Tetragonal V3Cr2 from first principles

The starting structure is a calculated one from the Alexandria database (agm005530218).

How was it computed?
We optimised the atoms and lattice with plane-wave r2SCAN in our DFT code, keeping the symmetry. We then ran the hybrid HSE06 (our DFT code) on the result. For comparison we relaxed it with PBEsol (our DFT code) and the machine-learned potential SevenNet-0.

Computing times, on virtual CPUs of a shared AMD EPYC server
Method | k-points | One run
r2SCAN (our DFT code) | 13×13×13 | 44 s on 1 CPU
r2SCAN (VASP) | 13×13×13 | not given
PBEsol (our DFT code) | 13×13×13 | 48 s on 1 CPU
r2SCAN (VASP, second run) | 13×13×13 | not given
HSE06 (our DFT code) | 12×12×12 | 2.1 min on 12 CPUs
SevenNet-0 | n/a | under 1 s on 1 CPU
One run is the wall time to compute the 5-atom cell from scratch, at fixed geometry with those k-points, plus any analysis of its bands, orbitals and charges, which differs between methods.

The properties listed below are for a state with no moment on Cr. HSE06 tends to make a metal's bands too wide and its moments too large, so a GGA is often nearer to measurement. The density of states is a broadened average over interpolated bands, and can be 20% or more from the value at the Fermi level itself.

Where are the atoms?
The crystal is tetragonal, I4/mmm (No. 139), with a = 2.912 Å, c = 14.594 Å. Its sites are V 2a (0, 0, 0), 4e (0, 0, 0.1954); Cr 4e (0, 0, 0.3998).

What is known of its stability?
At 0 K, PBEsol finds no imaginary vibration at the zone centre, though SevenNet-0 finds it unstable against strain. In r2SCAN it is unstable against its elements.

What does the calculation predict?
Property | Method and value
Formation energy (eV/atom) | r2SCAN gives 0.033, PBEsol gives −0.073, SevenNet-0 gives −0.112
Volume per atom (Å³) | r2SCAN gives 12.38, PBEsol gives 12.12, SevenNet-0 gives 12.49
Bulk modulus (GPa) | PBEsol gives 228
Density of states at E_F (states/eV per atom) | r2SCAN gives 1.16, HSE06 gives 0.92, PBEsol gives 1.15
Shear modulus (GPa) | PBEsol gives 38
Highest phonon at Γ (cm⁻¹) | PBEsol gives 313, SevenNet-0 gives 258

It has no band gap in r2SCAN, and the states at the Fermi level are mainly V d and Cr d. It has none in HSE06 either.